Relaxed structures: NbAgIn2

In NbAgIn2, one Ag atom in 8 was replaced by Li, Mg or Cu. All runs used one cell of 32 atoms, in which the atoms and the lattice relaxed.

NbAgIn2 (P4/mmm), relaxed in PBEsol:
{"group": "P4/mmm", "cell": {"a": 4.335, "c": 4.014}, "sites": [["Ag", "1c", 0.5, 0.5, 0], ["In", "2e", 0, 0.5, 0.5], ["Nb", "1a", 0, 0, 0]]}

NbAgIn2 (P4/mmm), relaxed in r2SCAN+D3(BJ)-ATM:
{"group": "P4/mmm", "cell": {"a": 4.357, "c": 4.031}, "sites": [["Ag", "1c", 0.5, 0.5, 0], ["In", "2e", 0, 0.5, 0.5], ["Nb", "1a", 0, 0, 0]]}

Li substituting for Ag in NbAgIn2 (P4/mmm), 1 in 8, relaxed in r2SCAN:
{"group": "I4/mmm", "cell": {"a": 8.739, "c": 16.16}, "sites": [["Ag", "2b", 0, 0, 0.5], ["Ag", "4c", 0, 0.5, 0], ["Ag", "4d", 0, 0.5, 0.25], ["Ag", "4e", 0, 0, 0.2501], ["In", "16n", 0, 0.248, 0.124], ["In", "16n", 0, 0.2507, 0.3748], ["Li", "2a", 0, 0, 0], ["Nb", "8f", 0.25, 0.25, 0.25], ["Nb", "8h", 0.2499, 0.2499, 0.5]]}

Li substituting for Ag in NbAgIn2 (P4/mmm), 1 in 8, relaxed in PBEsol:
{"group": "I4/mmm", "cell": {"a": 8.666, "c": 16.027}, "sites": [["Ag", "2b", 0, 0, 0.5], ["Ag", "4c", 0, 0.5, 0], ["Ag", "4d", 0, 0.5, 0.25], ["Ag", "4e", 0, 0, 0.2501], ["In", "16n", 0, 0.248, 0.1239], ["In", "16n", 0, 0.2507, 0.3747], ["Li", "2a", 0, 0, 0], ["Nb", "8f", 0.25, 0.25, 0.25], ["Nb", "8h", 0.2495, 0.2495, 0.5]]}

Li substituting for Ag in NbAgIn2 (P4/mmm), 1 in 8, relaxed in r2SCAN+D3(BJ)-ATM:
{"group": "I4/mmm", "cell": {"a": 8.705, "c": 16.1}, "sites": [["Ag", "2a", 0, 0, 0], ["Ag", "4c", 0, 0.5, 0], ["Ag", "4d", 0, 0.5, 0.25], ["Ag", "4e", 0, 0, 0.2498], ["In", "16n", 0, 0.2479, 0.376], ["In", "16n", 0, 0.2507, 0.1252], ["Li", "2b", 0, 0, 0.5], ["Nb", "8f", 0.25, 0.25, 0.25], ["Nb", "8h", 0.2499, 0.2499, 0.5]]}

Mg substituting for Ag in NbAgIn2 (P4/mmm), 1 in 8, relaxed in r2SCAN:
{"group": "I4/mmm", "cell": {"a": 8.743, "c": 16.265}, "sites": [["Ag", "2a", 0, 0, 0], ["Ag", "4c", 0, 0.5, 0], ["Ag", "4d", 0, 0.5, 0.25], ["Ag", "4e", 0, 0, 0.2496], ["In", "16n", 0, 0.2498, 0.1246], ["In", "16n", 0, 0.2522, 0.3732], ["Mg", "2b", 0, 0, 0.5], ["Nb", "8f", 0.25, 0.25, 0.25], ["Nb", "8h", 0.2471, 0.2471, 0.5]]}

Mg substituting for Ag in NbAgIn2 (P4/mmm), 1 in 8, relaxed in PBEsol:
{"group": "I4/mmm", "cell": {"a": 8.676, "c": 16.111}, "sites": [["Ag", "2a", 0, 0, 0], ["Ag", "4c", 0, 0.5, 0], ["Ag", "4d", 0, 0.5, 0.25], ["Ag", "4e", 0, 0, 0.2496], ["In", "16n", 0, 0.2497, 0.1245], ["In", "16n", 0, 0.2526, 0.373], ["Mg", "2b", 0, 0, 0.5], ["Nb", "8f", 0.25, 0.25, 0.25], ["Nb", "8h", 0.2469, 0.2469, 0.5]]}

Mg substituting for Ag in NbAgIn2 (P4/mmm), 1 in 8, relaxed in r2SCAN+D3(BJ)-ATM:
{"group": "I4/mmm", "cell": {"a": 8.711, "c": 16.199}, "sites": [["Ag", "2b", 0, 0, 0.5], ["Ag", "4c", 0, 0.5, 0], ["Ag", "4d", 0, 0.5, 0.25], ["Ag", "4e", 0, 0, 0.2504], ["In", "16n", 0, 0.2498, 0.3754], ["In", "16n", 0, 0.2521, 0.1268], ["Mg", "2a", 0, 0, 0], ["Nb", "8f", 0.25, 0.25, 0.25], ["Nb", "8h", 0.247, 0.247, 0]]}

Cu substituting for Ag in NbAgIn2 (P4/mmm), 1 in 8, relaxed in r2SCAN:
{"group": "I4/mmm", "cell": {"a": 8.714, "c": 16.168}, "sites": [["Ag", "2a", 0, 0, 0], ["Ag", "4c", 0, 0.5, 0], ["Ag", "4d", 0, 0.5, 0.25], ["Ag", "4e", 0, 0, 0.2488], ["Cu", "2b", 0, 0, 0.5], ["In", "16n", 0, 0.2469, 0.3757], ["In", "16n", 0, 0.2508, 0.1245], ["Nb", "8f", 0.25, 0.25, 0.25], ["Nb", "8h", 0.2463, 0.2463, 0.5]]}

Cu substituting for Ag in NbAgIn2 (P4/mmm), 1 in 8, relaxed in PBEsol:
{"group": "I4/mmm", "cell": {"a": 8.639, "c": 16.046}, "sites": [["Ag", "2a", 0, 0, 0], ["Ag", "4c", 0, 0.5, 0], ["Ag", "4d", 0, 0.5, 0.25], ["Ag", "4e", 0, 0, 0.2487], ["Cu", "2b", 0, 0, 0.5], ["In", "16n", 0, 0.247, 0.3755], ["In", "16n", 0, 0.2508, 0.1244], ["Nb", "8f", 0.25, 0.25, 0.25], ["Nb", "8h", 0.246, 0.246, 0.5]]}

Cu substituting for Ag in NbAgIn2 (P4/mmm), 1 in 8, relaxed in r2SCAN+D3(BJ)-ATM:
{"group": "I4/mmm", "cell": {"a": 8.681, "c": 16.11}, "sites": [["Ag", "2a", 0, 0, 0], ["Ag", "4c", 0, 0.5, 0], ["Ag", "4d", 0, 0.5, 0.25], ["Ag", "4e", 0, 0, 0.2488], ["Cu", "2b", 0, 0, 0.5], ["In", "16n", 0, 0.2469, 0.3756], ["In", "16n", 0, 0.2508, 0.1245], ["Nb", "8f", 0.25, 0.25, 0.25], ["Nb", "8h", 0.2463, 0.2463, 0.5]]}
